Relaxed structures: As2Te5

Biaxial strain was applied to As2Te5 in the (100) plane. Positive strain is tensile. The atoms and the rest of the lattice relaxed, so that the only stress is the imposed one.

As2Te5 (C2/m), -1% biaxial strain in the (100) plane, relaxed in r2SCAN+D3(BJ) (VASP):
{"group": "C2/m", "cell": {"a": 13.993, "b": 3.969, "c": 9.4, "beta": 121.74}, "sites": [["As", "4i", 0.2039, 0.5, 0.8473], ["Te", "2a", 0, 0, 0], ["Te", "4i", 0.0125, 0.5, 0.2466], ["Te", "4i", 0.1913, 0, 0.6489]]}

As2Te5 (C2/m), -1% biaxial strain in the (100) plane, relaxed in rev-vdW-DF2 (VASP):
{"group": "C2/m", "cell": {"a": 13.998, "b": 4.049, "c": 9.332, "beta": 126.38}, "sites": [["As", "4i", 0.2043, 0.5, 0.8473], ["Te", "2a", 0, 0, 0], ["Te", "4i", 0.0261, 0.5, 0.2606], ["Te", "4i", 0.1776, 0, 0.6331]]}

As2Te5 (C2/m), +1% biaxial strain in the (100) plane, relaxed in r2SCAN+D3(BJ) (VASP):
{"group": "C2/m", "cell": {"a": 14.058, "b": 4.05, "c": 9.571, "beta": 125.3}, "sites": [["As", "4i", 0.1972, 0.5, 0.8452], ["Te", "2a", 0, 0, 0], ["Te", "4i", 0.0241, 0.5, 0.25], ["Te", "4i", 0.179, 0, 0.6477]]}

As2Te5 (C2/m), +1% biaxial strain in the (100) plane, relaxed in rev-vdW-DF2 (VASP):
{"group": "C2/m", "cell": {"a": 14.122, "b": 4.131, "c": 9.52, "beta": 128.75}, "sites": [["As", "4i", 0.1988, 0.5, 0.8445], ["Te", "2a", 0, 0, 0], ["Te", "4i", 0.0336, 0.5, 0.2622], ["Te", "4i", 0.173, 0, 0.6351]]}

As2Te5 (C2/m), +2% biaxial strain in the (100) plane, relaxed in r2SCAN+D3(BJ) (VASP):
{"group": "C2/m", "cell": {"a": 14.079, "b": 4.09, "c": 9.663, "beta": 126.08}, "sites": [["As", "4i", 0.1955, 0.5, 0.845], ["Te", "2a", 0, 0, 0], ["Te", "4i", 0.0267, 0.5, 0.2494], ["Te", "4i", 0.1773, 0, 0.6503]]}

As2Te5 (C2/m), +2% biaxial strain in the (100) plane, relaxed in rev-vdW-DF2 (VASP):
{"group": "C2/m", "cell": {"a": 14.167, "b": 4.172, "c": 9.615, "beta": 129.63}, "sites": [["As", "4i", 0.197, 0.5, 0.8435], ["Te", "2a", 0, 0, 0], ["Te", "4i", 0.0362, 0.5, 0.2622], ["Te", "4i", 0.1719, 0, 0.6371]]}

As2Te5 (C2/m), +2% biaxial strain in the (100) plane, other dimensions held, relaxed in r2SCAN+D3(BJ) (VASP):
{"group": "C2/m", "cell": {"a": 14.116, "b": 4.09, "c": 9.671, "beta": 124.63}, "sites": [["As", "4i", 0.1956, 0.5, 0.845], ["Te", "2a", 0, 0, 0], ["Te", "4i", 0.0231, 0.5, 0.2459], ["Te", "4i", 0.1794, 0, 0.6525]]}

As2Te5 (C2/m), +2% biaxial strain in the (100) plane, other dimensions held, relaxed in rev-vdW-DF2 (VASP):
{"group": "C2/m", "cell": {"a": 14.173, "b": 4.172, "c": 9.614, "beta": 128.25}, "sites": [["As", "4i", 0.1964, 0.5, 0.8428], ["Te", "2a", 0, 0, 0], ["Te", "4i", 0.0337, 0.5, 0.2591], ["Te", "4i", 0.1731, 0, 0.6391]]}
